Relaxed structures: Cu2HfTe3

In Cu2HfTe3, one Cu atom in 8 (next to 1 Cu, 2 Hf and 4 Te) was replaced by Zn or Ag. All runs used one cell of 24 atoms, in which the atoms and the lattice relaxed.

Cu2HfTe3 (P-1), relaxed in r2SCAN (VASP):
{"group": "P-1", "cell": {"a": 4.081, "b": 7.31, "c": 10.393, "alpha": 98.58, "beta": 101.3, "gamma": 90.01}, "sites": [["Cu", "2i", 0.0484, 0.15, 0.0972], ["Cu", "2i", 0.2859, 0.5751, 0.572], ["Hf", "2i", 0.3539, 0.9462, 0.7071], ["Te", "2i", 0.0813, 0.8234, 0.1624], ["Te", "2i", 0.2495, 0.2171, 0.4989], ["Te", "2i", 0.4157, 0.6385, 0.8308]]}

Cu2HfTe3 (P-1), relaxed in PBEsol (VASP):
{"group": "P-1", "cell": {"a": 4.008, "b": 7.181, "c": 10.217, "alpha": 98.06, "beta": 101.26, "gamma": 90.01}, "sites": [["Cu", "2i", 0.0489, 0.148, 0.0976], ["Cu", "2i", 0.2861, 0.5759, 0.5728], ["Hf", "2i", 0.3545, 0.9478, 0.7085], ["Te", "2i", 0.081, 0.8135, 0.1612], ["Te", "2i", 0.2498, 0.2151, 0.4995], ["Te", "2i", 0.4171, 0.6321, 0.834]]}

Cu2HfTe3 (P-1), relaxed in optPBE-vdW (VASP):
{"group": "P-1", "cell": {"a": 4.118, "b": 7.38, "c": 10.467, "alpha": 98.16, "beta": 101.3, "gamma": 90.01}, "sites": [["Cu", "2i", 0.0483, 0.1493, 0.0967], ["Cu", "2i", 0.2866, 0.572, 0.5742], ["Hf", "2i", 0.3543, 0.9435, 0.7081], ["Te", "2i", 0.0832, 0.8216, 0.1658], ["Te", "2i", 0.2491, 0.2132, 0.4979], ["Te", "2i", 0.4171, 0.6352, 0.8339]]}

Zn substituting for Cu (next to 1 Cu, 2 Hf and 4 Te) in Cu2HfTe3 (P-1), 1 in 8, relaxed in r2SCAN (VASP):
24
Lattice="0.0011 8.1635 -0.0009 0.9787 4.0827 -7.2607 -10.2339 -2.0422 0.0936" pbc="T T T"
Hf -6.227 4.144 -6.812
Hf -6.232 8.1 -6.807
Cu -8.406 6.121 -6.121
Te -0.949 4.083 -5.973
Te -0.84 8.163 -5.989
Zn -8.523 2.038 -5.918
Te -4.367 10.199 -5.655
Te -4.333 6.13 -5.618
Te -7.835 4.157 -4.524
Te -7.839 8.085 -4.521
Cu -5.254 4.071 -4.141
Cu -5.263 8.179 -4.123
Cu -3.943 2.035 -3.078
Cu -3.946 6.128 -3.05
Te -1.376 2.037 -2.628
Te -1.375 6.125 -2.625
Te -4.893 4.076 -1.561
Te -4.877 0.006 -1.545
Te -8.399 2.041 -1.222
Cu -0.854 4.081 -1.112
Te -8.452 6.122 -1.102
Cu -0.908 8.162 -1.097
Hf -2.979 2.082 -0.4
Hf -2.981 6.082 -0.395

Zn substituting for Cu (next to 1 Cu, 2 Hf and 4 Te) in Cu2HfTe3 (P-1), 1 in 8, relaxed in PBEsol (VASP):
24
Lattice="0.0029 8.035 0.0007 0.9424 4.0172 -7.1307 -10.063 -2.0124 0.062" pbc="T T T"
Hf -6.177 4.065 -6.72
Hf -6.181 7.98 -6.713
Cu -8.275 6.024 -6.052
Zn -8.347 2.01 -5.878
Te -0.94 4.015 -5.799
Te -0.838 8.031 -5.814
Te -4.277 6.031 -5.556
Te -4.317 10.035 -5.586
Te -7.748 4.102 -4.413
Te -7.754 7.947 -4.411
Cu -5.184 4.012 -4.082
Cu -5.193 8.036 -4.063
Cu -3.891 2.003 -3.026
Cu -3.892 6.027 -3.003
Te -1.326 2.002 -2.627
Te -1.328 6.031 -2.621
Te -4.803 0.003 -1.506
Te -4.821 4.009 -1.524
Te -8.269 2.008 -1.298
Te -8.3 6.024 -1.218
Cu -0.846 4.016 -1.081
Cu -0.883 8.034 -1.057
Hf -2.91 2.043 -0.388
Hf -2.912 5.989 -0.379

Zn substituting for Cu (next to 1 Cu, 2 Hf and 4 Te) in Cu2HfTe3 (P-1), 1 in 8, relaxed in optPBE-vdW (VASP):
24
Lattice="0.0015 8.2406 -0.0006 0.9545 4.121 -7.3295 -10.3115 -2.062 0.0495" pbc="T T T"
Hf -6.322 4.183 -6.889
Hf -6.327 8.176 -6.881
Cu -8.503 6.179 -6.224
Zn -8.614 2.061 -6.007
Te -1.01 4.12 -6.029
Te -0.905 8.24 -6.041
Te -4.434 10.295 -5.761
Te -4.394 6.186 -5.724
Te -7.942 4.204 -4.571
Te -7.949 8.156 -4.569
Cu -5.331 4.106 -4.181
Cu -5.34 8.255 -4.164
Cu -3.964 2.057 -3.148
Cu -3.969 6.181 -3.12
Te -1.365 2.058 -2.692
Te -1.366 6.181 -2.688
Te -4.914 0.006 -1.552
Te -4.932 4.113 -1.565
Te -8.434 2.06 -1.285
Te -8.49 6.179 -1.16
Cu -0.863 4.119 -1.131
Cu -0.924 8.239 -1.122
Hf -2.987 2.1 -0.436
Hf -2.99 6.139 -0.43

Ag substituting for Cu (next to 1 Cu, 2 Hf and 4 Te) in Cu2HfTe3 (P-1), 1 in 8, relaxed in r2SCAN (VASP):
24
Lattice="0.0027 8.2219 0 0.9925 4.1113 -7.2424 -10.2601 -2.0589 0.1079" pbc="T T T"
Hf -6.308 4.113 -6.779
Hf -6.32 8.212 -6.77
Cu -8.413 6.161 -6.075
Ag -8.527 2.057 -5.971
Te -0.841 8.221 -5.965
Te -1.033 4.106 -5.945
Te -4.359 6.178 -5.645
Te -4.385 10.264 -5.624
Te -7.806 4.227 -4.469
Te -7.826 8.1 -4.468
Cu -5.233 4.122 -4.124
Cu -5.258 8.214 -4.106
Cu -3.944 6.172 -3.051
Cu -3.947 2.053 -3.044
Te -1.366 2.049 -2.602
Te -1.367 6.169 -2.598
Te -4.888 0 -1.531
Te -4.889 4.108 -1.533
Te -8.405 2.052 -1.188
Te -8.377 6.164 -1.208
Cu -0.838 4.109 -1.095
Cu -0.911 8.219 -1.077
Hf -2.965 2.08 -0.374
Hf -2.972 6.139 -0.374

Ag substituting for Cu (next to 1 Cu, 2 Hf and 4 Te) in Cu2HfTe3 (P-1), 1 in 8, relaxed in PBEsol (VASP):
24
Lattice="0.0043 8.0745 0 0.936 4.0378 -7.1177 -10.0743 -2.024 0.0503" pbc="T T T"
Hf -6.242 4.038 -6.71
Hf -6.255 8.066 -6.706
Cu -8.291 6.05 -6.036
Ag -8.389 2.022 -5.917
Te -1.047 4.033 -5.781
Te -0.856 8.072 -5.807
Te -4.304 6.065 -5.588
Te -4.325 10.079 -5.571
Te -7.731 4.157 -4.384
Te -7.749 7.95 -4.386
Cu -5.169 4.044 -4.09
Cu -5.191 8.065 -4.076
Cu -3.888 2.013 -3.012
Cu -3.881 6.056 -3.017
Te -1.314 2.011 -2.619
Te -1.313 6.061 -2.613
Te -4.815 -0.002 -1.517
Te -4.82 4.033 -1.519
Te -8.259 2.014 -1.286
Te -8.247 6.056 -1.294
Cu -0.832 4.034 -1.075
Cu -0.893 8.074 -1.052
Hf -2.897 2.042 -0.378
Hf -2.902 6.029 -0.376

Ag substituting for Cu (next to 1 Cu, 2 Hf and 4 Te) in Cu2HfTe3 (P-1), 1 in 8, relaxed in optPBE-vdW (VASP):
24
Lattice="0.0038 8.2956 0 0.9688 4.1482 -7.3153 -10.3324 -2.0786 0.0648" pbc="T T T"
Hf -6.395 4.15 -6.856
Hf -6.409 8.286 -6.85
Cu -8.504 6.215 -6.18
Ag -8.621 2.078 -6.069
Te -1.1 4.143 -6.001
Te -0.91 8.294 -6.021
Te -4.422 6.234 -5.754
Te -4.445 10.355 -5.732
Te -7.915 4.265 -4.521
Te -7.936 8.174 -4.523
Cu -5.308 4.155 -4.168
Cu -5.337 8.287 -4.151
Cu -3.963 2.065 -3.117
Cu -3.954 6.224 -3.127
Te -1.351 2.068 -2.664
Te -1.348 6.225 -2.658
Te -4.923 -0.002 -1.539
Te -4.924 4.144 -1.541
Te -8.406 6.221 -1.262
Te -8.431 2.07 -1.249
Cu -0.845 4.144 -1.109
Cu -0.919 8.295 -1.091
Hf -2.973 2.098 -0.411
Hf -2.979 6.194 -0.412
